Computed properties of PbMg5Se6 (P3m1)

PbMg5Se6 was built from PbCd5Se6 (P3m1; itself made from CdSe by substitution) by replacing Cd by Mg.

Method
We optimised the atoms and lattice with plane-wave PBE in VASP, keeping the symmetry. For comparison we relaxed it with the machine-learned potential MACE-MPA-0.

Computing times, on virtual CPUs of a shared server
Method | k-points | Work | Runs | Total CPU time
PBE (VASP) | 7×7×1 | 5 cells of 12 atoms, relaxed | 34 | 48 min
MACE-MPA-0 | n/a | 5 cells of 12 atoms, relaxed, some with phonons and elastic constants | 194 | 2.8 min
This crystal was computed as one of a series. A total includes any relaxation, mostly from another method's geometry, and further runs for band edges, spin states, other properties or references, whose cells and meshes can differ.

A machine-learned potential finds that this structure, once disturbed, distorts and gains at least 22 meV per atom. Spin-orbit coupling is left out of the properties listed below, though the crystal holds Pb.

Properties
Method | Band gap (eV) | Formation energy (eV/atom) | Volume per atom (Å³) | Harmonic-mean electron mass (m_e)
PBE | 1.59 | −1.098 | 28.80 | 0.991
MACE-MPA-0 | n/a | −1.110 | 29.10 | n/a

In PBE the gap is indirect; the valence edge is mainly Se p; the conduction edge is mainly Pb p and Se p.

Stability
At 0 K, MACE-MPA-0 finds it unstable against strain.

Structure
The crystal is trigonal (P3m1). Its primitive cell in POSCAR format:
PbMg5Se6
1.0
2.1475 -3.7195 0
2.1475 3.7195 0
0 0 21.6371
Se Mg Pb
6 5 1
Direct
0.6667 0.3333 0.2671
0.3333 0.6667 0.1105
0.6667 0.3333 0.6411
0.3333 0.6667 0.4821
0.6667 0.3333 0.9539
0.3333 0.6667 0.7973
0.6667 0.3333 0.1454
0.6667 0.3333 0.5203
0.3333 0.6667 0.6761
0.6667 0.3333 0.8327
0.3333 0.6667 0.9894
0.3333 0.6667 0.336

Mg has 4 Se at 2.59 to 2.63 Å; Pb has 4 Se at 2.89 to 3.16 Å.